Relaxed structures: Pt2Ni2GeSi3

One point defect at a time was put into Pt2Ni2GeSi3: Si vacancy (next to 4 Ni, 2 Pt and 2 Si); Pt vacancy (site 2 of 2). The perfect cell has 32 atoms. Its lattice was held, and the atoms relaxed.

Pt2Ni2GeSi3 (Pm), relaxed in PBEsol:
{"group": "Pm", "cell": {"a": 5.383, "b": 3.475, "c": 5.847, "beta": 90.33}, "sites": [["Ge", "1a", 0.6736, 0, 0.9372], ["Ni", "1a", 0.0095, 0, 0.2026], ["Ni", "1a", 0.5017, 0, 0.305], ["Pt", "1b", 0.0076, 0.5, 0.8141], ["Pt", "1b", 0.4985, 0.5, 0.6682], ["Si", "1a", 0.1784, 0, 0.5641], ["Si", "1b", 0.3096, 0.5, 0.1127], ["Si", "1b", 0.8213, 0.5, 0.3961]]}

A neutral Si vacancy (next to 4 Ni, 2 Pt and 2 Si) in Pt2Ni2GeSi3 (Pm), 32-atom cell, relaxed in PBEsol:
31
Lattice="-5.3669 0 5.8309 5.4 0 5.8624 -5.3834 6.9506 -0.0157" pbc="T T T"
Pt -2.686 1.738 1.925
Pt -2.71 5.193 1.906
Si 0.973 0.012 2.534
Si -4.464 3.417 2.562
Si -0.95 1.738 3.515
Si -6.343 5.138 3.493
Si -0.96 5.288 3.509
Ni -2.721 6.886 4.049
Ni -2.661 3.483 4.069
Ni -8.044 6.943 4.053
Ni 0.023 3.519 4.641
Ni -5.36 6.907 4.625
Ni -5.221 3.542 4.702
Si 1.677 1.738 5.108
Si -3.706 1.738 5.178
Si -3.688 5.217 5.228
Ge -7.108 3.453 6.141
Ge -1.72 0.037 6.25
Ge 3.659 0.022 6.173
Ge -1.72 3.438 6.25
Pt -5.341 1.738 6.887
Pt 0.097 1.738 6.915
Pt -5.338 5.223 6.942
Pt 0.045 5.203 6.958
Pt -2.674 1.738 7.789
Pt -2.693 5.233 7.753
Si 0.936 0.058 8.425
Si -4.394 3.463 8.365
Ni -2.704 3.539 9.896
Ni -5.204 6.884 10.549
Si -3.671 5.209 11.075

A neutral Pt vacancy (site 2 of 2) in Pt2Ni2GeSi3 (Pm), 32-atom cell, relaxed in PBEsol:
31
Lattice="-5.3669 0 5.8309 5.4 0 5.8624 -5.3834 6.9506 -0.0157" pbc="T T T"
Pt -2.672 1.738 1.911
Pt -2.685 5.192 1.912
Si -4.428 3.508 2.504
Si 0.977 0.063 2.553
Si -0.961 1.738 3.513
Si -6.351 5.229 3.509
Si -0.967 5.197 3.525
Ni -2.712 0.046 4.055
Ni 2.739 0.024 4.07
Ni -2.712 3.43 4.055
Ni -5.319 3.482 4.613
Ni 0.078 3.479 4.678
Ni -5.306 6.947 4.663
Si -3.669 5.219 5.185
Si -3.837 1.738 5.334
Si 1.702 1.738 5.251
Ge -7.028 3.394 6.224
Ge -1.731 3.496 6.197
Ge -7.114 6.93 6.181
Ge 3.739 0.081 6.256
Pt -5.311 5.108 6.915
Pt 0.072 5.318 6.931
Pt 0.028 1.738 6.952
Pt -2.809 1.738 7.701
Pt -2.668 5.234 7.759
Si -4.39 3.413 8.384
Si -4.412 6.917 8.351
Si -0.95 1.738 9.348
Ni -2.628 3.451 9.901
Ni -5.302 6.944 10.46
Si -3.653 5.207 11.032
